Relaxed structures: BaCaTi2O6

In BaCaTi2O6, every Ti atom was replaced by Zr, Sn or Hf. Each began in the structure of BaCaTi2O6, and the atoms and the lattice relaxed within its symmetry.

BaCaTi2O6 (Amm2), relaxed in TPSS (VASP):
{"group": "Amm2", "cell": {"a": 7.855, "b": 5.585, "c": 5.613}, "sites": [["Ba", "2b", 0.5, 0, 0.9983], ["Ca", "2a", 0, 0, 0.0336], ["O", "2a", 0, 0, 0.4758], ["O", "2b", 0.5, 0, 0.491], ["O", "8f", 0.2381, 0.2488, 0.2367], ["Ti", "4c", 0.2432, 0, 0.5072]]}

BaCaZr2O6 (Amm2), unstable to distortion according to a learned potential, relaxed in r2SCAN (our DFT code):
{"group": "Amm2", "cell": {"a": 8.293, "b": 5.86, "c": 5.968}, "sites": [["Ba", "2b", 0.5, 0, 0.0061], ["Ca", "2a", 0, 0, 0.0794], ["O", "2a", 0, 0, 0.466], ["O", "2b", 0.5, 0, 0.4889], ["O", "8f", 0.2413, 0.2382, 0.2281], ["Zr", "4c", 0.2457, 0, 0.5036]]}

BaCaZr2O6 (Amm2), unstable to distortion according to a learned potential, relaxed in PBEsol (our DFT code):
{"group": "Amm2", "cell": {"a": 8.25, "b": 5.83, "c": 5.948}, "sites": [["Ba", "2b", 0.5, 0, 0.0101], ["Ca", "2a", 0, 0, 0.0829], ["O", "2a", 0, 0, 0.4652], ["O", "2b", 0.5, 0, 0.4865], ["O", "8f", 0.2422, 0.2364, 0.2265], ["Zr", "4c", 0.2463, 0, 0.5045]]}

BaCaZr2O6 (Amm2), unstable to distortion according to a learned potential, relaxed in TPSS (VASP):
{"group": "Amm2", "cell": {"a": 8.321, "b": 5.878, "c": 5.982}, "sites": [["Ba", "2b", 0.5, 0, 0.0073], ["Ca", "2a", 0, 0, 0.0778], ["O", "2a", 0, 0, 0.4664], ["O", "2b", 0.5, 0, 0.4881], ["O", "8f", 0.2422, 0.2378, 0.2284], ["Zr", "4c", 0.2463, 0, 0.5033]]}

BaCaSn2O6 (Amm2), unstable to distortion according to a learned potential, relaxed in r2SCAN (our DFT code):
{"group": "Amm2", "cell": {"a": 8.138, "b": 5.756, "c": 5.806}, "sites": [["Ba", "2b", 0.5, 0, 0.9958], ["Ca", "2a", 0, 0, 0.055], ["O", "2a", 0, 0, 0.4703], ["O", "2b", 0.5, 0, 0.4952], ["O", "8f", 0.2399, 0.2433, 0.237], ["Sn", "4c", 0.2457, 0, 0.4977]]}

BaCaSn2O6 (Amm2), unstable to distortion according to a learned potential, relaxed in TPSS (VASP):
{"group": "Amm2", "cell": {"a": 8.205, "b": 5.801, "c": 5.858}, "sites": [["Ba", "2b", 0.5, 0, 0.9971], ["Ca", "2a", 0, 0, 0.0582], ["O", "2a", 0, 0, 0.4683], ["O", "2b", 0.5, 0, 0.4961], ["O", "8f", 0.2407, 0.2415, 0.2359], ["Sn", "4c", 0.2464, 0, 0.4983]]}

BaCaHf2O6 (Amm2), unstable to distortion according to a learned potential, relaxed in r2SCAN (our DFT code):
{"group": "Amm2", "cell": {"a": 8.244, "b": 5.822, "c": 5.908}, "sites": [["Ba", "2b", 0.5, 0, 0.0014], ["Ca", "2a", 0, 0, 0.0722], ["Hf", "4c", 0.2456, 0, 0.5011], ["O", "2a", 0, 0, 0.4684], ["O", "2b", 0.5, 0, 0.4909], ["O", "8f", 0.2412, 0.2404, 0.2312]]}

BaCaHf2O6 (Amm2), unstable to distortion according to a learned potential, relaxed in PBEsol (our DFT code):
{"group": "Amm2", "cell": {"a": 8.213, "b": 5.798, "c": 5.896}, "sites": [["Ba", "2b", 0.5, 0, 0.0046], ["Ca", "2a", 0, 0, 0.0771], ["Hf", "4c", 0.2463, 0, 0.5019], ["O", "2a", 0, 0, 0.4676], ["O", "2b", 0.5, 0, 0.4895], ["O", "8f", 0.2422, 0.2384, 0.2293]]}

BaCaHf2O6 (Amm2), unstable to distortion according to a learned potential, relaxed in TPSS (VASP):
{"group": "Amm2", "cell": {"a": 8.256, "b": 5.83, "c": 5.906}, "sites": [["Ba", "2b", 0.5, 0, 0.0008], ["Ca", "2a", 0, 0, 0.068], ["Hf", "4c", 0.2461, 0, 0.5002], ["O", "2a", 0, 0, 0.4693], ["O", "2b", 0.5, 0, 0.4912], ["O", "8f", 0.2421, 0.2409, 0.2325]]}

BaCaSn2O6 (Amm2), held on the lattice of BaCaTi2O6, relaxed in r2SCAN (our DFT code):
{"group": "Amm2", "cell": {"a": 7.798, "b": 5.58, "c": 5.633}, "sites": [["Ba", "2b", 0.5, 0, 0.9957], ["Ca", "2a", 0, 0, 0.0275], ["O", "2a", 0, 0, 0.4728], ["O", "2b", 0.5, 0, 0.4944], ["O", "8f", 0.2382, 0.248, 0.2435], ["Sn", "4c", 0.2461, 0, 0.4978]]}

BaCaSn2O6 (Amm2), held on the lattice of BaCaTi2O6, relaxed in PBEsol (our DFT code):
{"group": "Amm2", "cell": {"a": 7.766, "b": 5.547, "c": 5.601}, "sites": [["Ba", "2b", 0.5, 0, 0.9962], ["Ca", "2a", 0, 0, 0.0317], ["O", "2a", 0, 0, 0.4673], ["O", "2b", 0.5, 0, 0.494], ["O", "8f", 0.2384, 0.2472, 0.2432], ["Sn", "4c", 0.2464, 0, 0.4989]]}

BaCaSn2O6 (Amm2), held on the lattice of BaCaTi2O6, relaxed in TPSS (VASP):
{"group": "Amm2", "cell": {"a": 7.855, "b": 5.584, "c": 5.614}, "sites": [["Ba", "2b", 0.5, 0, 0.9961], ["Ca", "2a", 0, 0, 0.0238], ["O", "2a", 0, 0, 0.4721], ["O", "2b", 0.5, 0, 0.4946], ["O", "8f", 0.2386, 0.2481, 0.2442], ["Sn", "4c", 0.2466, 0, 0.4981]]}
